Relaxed structures: NbSnPtS6

One point defect at a time was put into NbSnPtS6: S vacancy (site 2 of 6); Sn interstitial. The perfect cell has 36 atoms. Its lattice was held, and the atoms relaxed.

A neutral S vacancy (site 2 of 6) in NbSnPtS6 (P3m1), 36-atom cell, relaxed in r2SCAN+rVV10:
35
Lattice="3.531 -6.1158 0 -7.0619 0 0 0 0 -17.1482" pbc="T T T"
S -3.598 -4.116 -15.957
S -0.071 -4.106 -15.942
S -5.385 -1.071 -15.948
S -1.826 -1.066 -15.942
S -1.849 -5.242 -13.042
S 1.894 -5.022 -12.98
S -3.699 -2.038 -13.042
Sn -1.224 -2.746 -12.506
Sn 0.102 -6.057 -11.59
Sn -3.421 -5.866 -11.202
Sn -5.025 -3.088 -11.202
S -0.059 -3.918 -10.252
S -1.657 -1.15 -10.252
S -5.153 -0.937 -9.939
S -3.358 -3.977 -9.735
S -1.792 -5.116 -7.014
S 1.726 -5.12 -7.025
S -3.562 -2.052 -7.014
S -0.034 -2.059 -7.029
Nb -1.798 -3.077 -5.561
Nb 1.729 -3.082 -5.566
Nb -0.039 -0.02 -5.566
Nb -3.561 -0.018 -5.548
S -3.567 -4.098 -4.101
S -0.034 -4.094 -4.096
S -5.335 -1.042 -4.101
S -1.797 -1.04 -4.096
S -1.83 -5.142 -1.275
S 1.685 -5.143 -1.277
S -3.602 -2.072 -1.275
S -0.068 -2.078 -1.287
Pt -1.835 -3.098 -0.048
Pt 1.695 -3.098 -0.046
Pt -3.605 -0.043 -0.023
Pt -0.07 -0.041 -0.046

A neutral S vacancy (site 2 of 6) in NbSnPtS6 (P3m1), 36-atom cell, relaxed in rVV10:
35
Lattice="3.5935 -6.2241 0 -7.187 0 0 0 0 -16.9256" pbc="T T T"
S -3.672 -4.195 -15.707
S -0.083 -4.182 -15.687
S -5.499 -1.1 -15.695
S -1.866 -1.094 -15.687
S -1.891 -5.363 -12.932
S 1.939 -5.105 -12.868
S -3.793 -2.068 -12.932
Sn -1.252 -2.798 -12.492
Sn 0.125 -6.152 -11.456
Sn -3.461 -5.964 -11.026
Sn -5.098 -3.128 -11.026
S -0.061 -3.96 -10.115
S -1.663 -1.185 -10.115
S -5.213 -0.935 -9.747
S -3.381 -4.027 -9.557
S 1.759 -5.208 -6.961
S -0.032 -2.094 -6.965
S -1.821 -5.205 -6.943
S -3.621 -2.087 -6.943
Nb -1.823 -3.128 -5.487
Nb 1.757 -3.137 -5.49
Nb -3.619 -0.015 -5.477
Nb -0.041 -0.022 -5.49
S -3.629 -4.17 -4.018
S -0.032 -4.166 -4.012
S -5.428 -1.059 -4.02
S -1.827 -1.057 -4.012
S -1.872 -5.241 -1.282
S 1.701 -5.242 -1.285
S -3.678 -2.113 -1.282
S -0.079 -2.12 -1.298
Pt -1.879 -3.16 -0.04
Pt 1.714 -3.159 -0.037
Pt -3.682 -0.052 -0.007
Pt -0.082 -0.048 -0.037

A neutral Sn interstitial in NbSnPtS6 (P3m1), 36-atom cell, relaxed in r2SCAN+rVV10:
37
Lattice="3.531 -6.1158 0 -7.0619 0 0 0 0 -17.1482" pbc="T T T"
S -3.496 -4.089 -16.014
S 0.015 -4.082 -16.008
S -5.278 -1.026 -16.002
S -1.734 -1.037 -16.014
S -1.709 -5.116 -13.351
S 1.829 -5.129 -13.373
S -3.459 -2.076 -13.358
S 0.049 -2.071 -13.351
Sn -5.232 -3.078 -11.88
Sn -1.702 -3.09 -11.854
Sn -6.994 -0.035 -11.866
Sn -3.477 -0.039 -11.88
S -3.503 -4.124 -10.325
S 0.107 -4.134 -10.336
S -5.236 -1.05 -10.335
S -1.707 -1.014 -10.325
Sn -1.653 -3.118 -8.257
S 1.606 -5 -6.936
S -3.618 -1.984 -6.883
S -1.842 -5.06 -6.564
S -0.066 -1.984 -6.564
Nb 3.195 -5.917 -5.273
Nb -5.163 -3.197 -5.299
Nb -3.34 -0.04 -5.299
Nb -2.061 -2.883 -5.12
S -5.357 -0.98 -4.103
S -0.034 -4.053 -3.964
S -3.555 -4.102 -3.68
S -1.752 -0.979 -3.68
S -1.732 -5.118 -1.325
S 1.78 -5.1 -1.299
S 0.039 -2.05 -1.325
S -3.524 -2.038 -1.306
Pt -5.274 -3.066 -0.075
Pt -1.741 -3.068 -0.104
Pt -7.036 -0.01 -0.094
Pt -3.509 -0.009 -0.075

A neutral Sn interstitial in NbSnPtS6 (P3m1), 36-atom cell, relaxed in rVV10:
37
Lattice="3.5935 -6.2241 0 -7.187 0 0 0 0 -16.9256" pbc="T T T"
S -3.56 -4.161 -15.752
S -1.766 -1.053 -15.752
S 0.015 -4.154 -15.746
S -5.373 -1.043 -15.743
S -1.744 -5.218 -13.24
S 1.857 -5.217 -13.245
S -3.533 -2.105 -13.249
S 0.058 -2.098 -13.24
Sn -5.326 -3.124 -11.732
Sn -1.734 -3.144 -11.749
Sn -7.117 -0.036 -11.711
Sn -3.547 -0.043 -11.732
S 0.122 -4.215 -10.155
S -3.577 -4.2 -10.142
S -5.331 -1.067 -10.144
S -1.74 -1.019 -10.142
Sn -1.677 -3.177 -8.227
S 1.641 -5.093 -6.887
S -3.704 -2.007 -6.821
S -1.869 -5.163 -6.501
S -0.053 -2.017 -6.501
Nb 3.266 -6.031 -5.228
Nb -5.25 -3.252 -5.241
Nb -3.398 -0.045 -5.241
Nb -2.1 -2.932 -5.058
S -5.443 -1.003 -4.022
S -0.034 -4.126 -3.899
S -3.615 -4.181 -3.621
S -1.776 -0.996 -3.621
S -1.764 -5.208 -1.32
S 1.808 -5.189 -1.29
S -3.589 -2.073 -1.297
S 0.039 -2.086 -1.32
Pt -1.773 -3.121 -0.079
Pt -7.163 -0.01 -0.07
Pt -5.369 -3.119 -0.05
Pt -3.573 -0.008 -0.05
